InAuO (P4/mmm)

This crystal was derived from InCuO (Cmme; itself made from Cu2O by substitution) by replacing Cu by Na, then replacing Na by Au.

Method
Quantum ESPRESSO relaxed the cell in PBE, with GBRV 1.5 ultrasoft PBE pseudopotentials, cutoffs of 50 Ry for the orbitals and 400 Ry for the density, and Gaussian smearing of 0.1 eV. A copy was also relaxed with the machine-learned potential SevenNet-0.

Computing times, on virtual CPUs of a shared server
Method | k-points | One run
PBE (Quantum ESPRESSO) | 11×11×9 | 2.4 min on 1 CPU
rSCAN (GPAW) | 11×11×9 | not given
SevenNet-0 | n/a | under 1 s on 1 CPU
One run is the wall time to compute the 3-atom cell from scratch, at fixed geometry with those k-points, plus any analysis of its bands, orbitals and charges, which differs between methods.

A machine-learned potential finds that this structure, once disturbed, distorts and gains at least 418 meV per atom. The density of states is a broadened average over interpolated bands, and can be 20% or more from the value at the Fermi level itself. The Fermi velocity is from interpolated bands, which at times puts it 10 to 20% too low.

Properties
Property | Method and value
Formation energy (eV/atom) | PBE gives 0.033, SevenNet-0 gives −0.069
Volume per atom (Å³) | PBE gives 18.23, SevenNet-0 gives 17.63
Density of states at E_F (states/eV per atom) | PBE gives 0.32
Highest phonon at Γ (cm⁻¹) | SevenNet-0 gives 129
Mean Fermi velocity (10⁵ m/s) | PBE gives 5.2

It has no band gap in PBE, and the states at the Fermi level are mainly O p and Au d. Local-orbital WC in the program SIESTA disagrees on the highest TO phonon at Γ, giving 304 cm⁻¹.

Stability
At 0 K, local-orbital WC in the program SIESTA finds a vibration that is very soft or unstable. In PBE it is unstable against its elements.

Structure
The crystal is tetragonal (P4/mmm). Its primitive cell in POSCAR format:
InAuO
1.0
3.4831 0 0
0 0 3.4831
0 -4.5085 0
O Au In
1 1 1
Direct
0 0.5 0.5
0.5 0 0.5
0 0.5 0